Relaxed structures: MoSTe

The amount of Bi in MoSTe was varied, by putting it in place of one Te atom (site 2 of 4) in cells of 24 and 12 atoms. In each cell the atoms and the lattice relaxed.

MoSTe (Pm), relaxed in r2SCAN+D3(BJ) (VASP):
{"group": "Pm", "cell": {"a": 6.049, "b": 3.299, "c": 13.262, "beta": 94.93}, "sites": [["Mo", "1a", 0.1683, 0, 0.986], ["Mo", "1a", 0.718, 0, 0.5095], ["Mo", "1b", 0.3618, 0.5, 0.5247], ["Mo", "1b", 0.7621, 0.5, 0.9788], ["S", "1a", 0.4827, 0, 0.646], ["S", "1a", 0.5572, 0, 0.0749], ["S", "1a", 0.8576, 0, 0.8597], ["S", "1b", 0.3593, 0.5, 0.886], ["Te", "1a", 0.0856, 0, 0.4019], ["Te", "1b", 0.0684, 0.5, 0.1388], ["Te", "1b", 0.5873, 0.5, 0.3559], ["Te", "1b", 0.9917, 0.5, 0.6379]]}

MoSTe (Pm), relaxed in PBE+D3(BJ) (VASP):
{"group": "Pm", "cell": {"a": 6.052, "b": 3.271, "c": 12.738, "beta": 95.25}, "sites": [["Mo", "1a", 0.1723, 0, 0.9854], ["Mo", "1a", 0.7164, 0, 0.5096], ["Mo", "1b", 0.3602, 0.5, 0.5253], ["Mo", "1b", 0.7595, 0.5, 0.9783], ["S", "1a", 0.4838, 0, 0.6523], ["S", "1a", 0.5577, 0, 0.0796], ["S", "1a", 0.8621, 0, 0.8545], ["S", "1b", 0.3638, 0.5, 0.8816], ["Te", "1a", 0.0812, 0, 0.3985], ["Te", "1b", 0.0689, 0.5, 0.1446], ["Te", "1b", 0.5815, 0.5, 0.3477], ["Te", "1b", 0.9926, 0.5, 0.6425]]}

MoSTe (Pm), relaxed in LDA (CP2K):
{"group": "Pm", "cell": {"a": 6.018, "b": 3.27, "c": 12.877, "beta": 95.16}, "sites": [["Mo", "1a", 0.1686, 0, 0.9825], ["Mo", "1a", 0.7179, 0, 0.5127], ["Mo", "1b", 0.3642, 0.5, 0.5285], ["Mo", "1b", 0.7569, 0.5, 0.9751], ["S", "1a", 0.4867, 0, 0.6531], ["S", "1a", 0.5538, 0, 0.0732], ["S", "1a", 0.8586, 0, 0.8538], ["S", "1b", 0.3616, 0.5, 0.8818], ["Te", "1a", 0.0851, 0, 0.4029], ["Te", "1b", 0.0669, 0.5, 0.1397], ["Te", "1b", 0.5851, 0.5, 0.3531], ["Te", "1b", 0.9945, 0.5, 0.6436]]}

Bi substituting for Te (site 2 of 4) in MoSTe (Pm), 12.5% Bi, relaxed in r2SCAN+D3(BJ) (VASP):
24
Lattice="0 -6.5896 0 6.0674 -3.2948 0.0145 -0.8906 3.2948 13.1473" pbc="T T T"
S 3.23 -6.593 0.972
S 3.23 -3.291 0.972
Te 0.176 -1.647 1.822
Bi 0.156 -4.942 1.971
Te 3.356 -4.942 4.685
Te 3.348 -1.647 4.691
Te 0.274 -3.288 5.305
Te 0.274 -0.007 5.305
Mo 3.981 -6.587 6.719
Mo 3.981 -3.297 6.719
Mo 1.804 -4.942 6.914
Mo 1.811 -1.647 6.93
Te 5.492 -4.942 8.42
Te 5.496 -1.647 8.412
S 2.402 -3.3 8.521
S 2.402 0.005 8.521
S 4.389 -3.289 11.291
S 4.389 -0.006 11.291
S 1.314 -1.647 11.625
S 1.291 1.647 11.594
Mo 3.692 -4.942 12.836
Mo 0.086 -3.305 12.925
Mo 3.68 -1.647 12.869
Mo 0.086 0.011 12.925

Bi substituting for Te (site 2 of 4) in MoSTe (Pm), 12.5% Bi, relaxed in PBE+D3(BJ) (VASP):
24
Lattice="0 -6.5338 0 6.0661 -3.2669 0.0391 -0.8358 3.2669 12.6414" pbc="T T T"
S 3.185 -6.536 1.022
S 3.185 -3.265 1.022
Te 0.132 -1.633 1.849
Bi 0.105 -4.9 2.003
Te 3.384 -4.9 4.392
Te 3.374 -1.633 4.396
Te 0.328 -3.261 5.046
Te 0.328 -0.006 5.046
Mo 4.033 -6.531 6.447
Mo 4.033 -3.269 6.447
Mo 1.853 -4.9 6.645
Mo 1.861 -1.633 6.664
Te -0.527 -1.633 8.114
Te -0.523 1.633 8.107
S 2.457 -3.272 8.262
S 2.457 0.005 8.262
S 4.454 -3.265 10.835
S 4.454 -0.002 10.835
S 1.352 1.633 11.123
S 1.377 -1.633 11.158
Mo 3.694 -4.9 12.382
Mo 3.696 -1.633 12.407
Mo 0.134 -3.28 12.454
Mo 0.134 0.013 12.454

Bi substituting for Te (site 2 of 4) in MoSTe (Pm), 12.5% Bi, relaxed in LDA (CP2K):
24
Lattice="0 -6.5232 0 6.0328 -3.2616 0.0021 -0.9116 3.2616 12.8153" pbc="T T T"
S 3.203 -6.524 0.924
S 3.203 -3.261 0.924
Te 0.175 -1.631 1.8
Bi 0.15 -4.892 1.935
Te 3.295 -4.892 4.513
Te 3.289 -1.631 4.518
Te 0.241 -3.255 5.17
Te 0.241 -0.007 5.17
Mo 3.928 -6.521 6.563
Mo 3.928 -3.264 6.563
Mo 1.774 -4.892 6.767
Mo 1.782 -1.631 6.784
Te -0.587 1.631 8.241
Te 5.443 -4.892 8.251
S 2.378 -3.267 8.37
S 2.378 0.005 8.37
S 4.373 -3.259 10.939
S 4.373 -0.002 10.939
S 1.321 -1.631 11.299
S 1.304 1.631 11.272
Mo 3.625 -4.892 12.476
Mo 3.625 -1.631 12.501
Mo 0.078 -3.271 12.574
Mo 0.078 0.009 12.574

Bi substituting for Te (site 2 of 4) in MoSTe (Pm), 25% Bi, relaxed in r2SCAN+D3(BJ) (VASP):
12
Lattice="0 -3.2943 0 -6.0925 0 -0.059 0.8033 0 -13.0906" pbc="T T T"
S -2.086 0 -12.173
Bi -5.172 -1.647 -11.194
Te -1.829 -1.647 -8.462
Te -4.907 0 -7.856
Mo -1.198 0 -6.43
Mo -3.378 -1.647 -6.235
Te -5.781 -1.647 -4.783
S -2.79 0 -4.636
S -0.825 0 -1.876
S -3.944 -1.647 -1.594
Mo -1.561 -1.647 -0.322
Mo -5.161 0 -0.304

Bi substituting for Te (site 2 of 4) in MoSTe (Pm), 25% Bi, relaxed in PBE+D3(BJ) (VASP):
12
Lattice="0 -3.2702 0 -6.0795 0 -0.0714 0.7699 0 -12.5705" pbc="T T T"
S -2.156 0 -11.604
Bi -5.232 -1.635 -10.649
Te -1.852 -1.635 -8.275
Te -4.891 0 -7.625
Mo -1.189 0 -6.223
Mo -3.368 -1.635 -6.016
Te -5.766 -1.635 -4.585
S -2.773 0 -4.412
S -0.812 0 -1.842
S -3.923 -1.635 -1.566
Mo -1.598 -1.635 -0.293
Mo -5.147 0 -0.265

Bi substituting for Te (site 2 of 4) in MoSTe (Pm), 25% Bi, relaxed in LDA (CP2K):
12
Lattice="0 -3.2615 0 -6.0479 0 -0.059 0.794 0 -12.7312" pbc="T T T"
S -2.116 0 -11.834
Bi -5.175 -1.631 -10.851
Te -1.823 -1.631 -8.3
Te -4.859 0 -7.66
Mo -1.181 0 -6.253
Mo -3.337 -1.631 -6.047
Te -5.725 -1.631 -4.611
S -2.745 0 -4.453
S -0.807 0 -1.87
S -3.895 -1.631 -1.566
Mo -1.58 -1.631 -0.332
Mo -5.123 0 -0.291
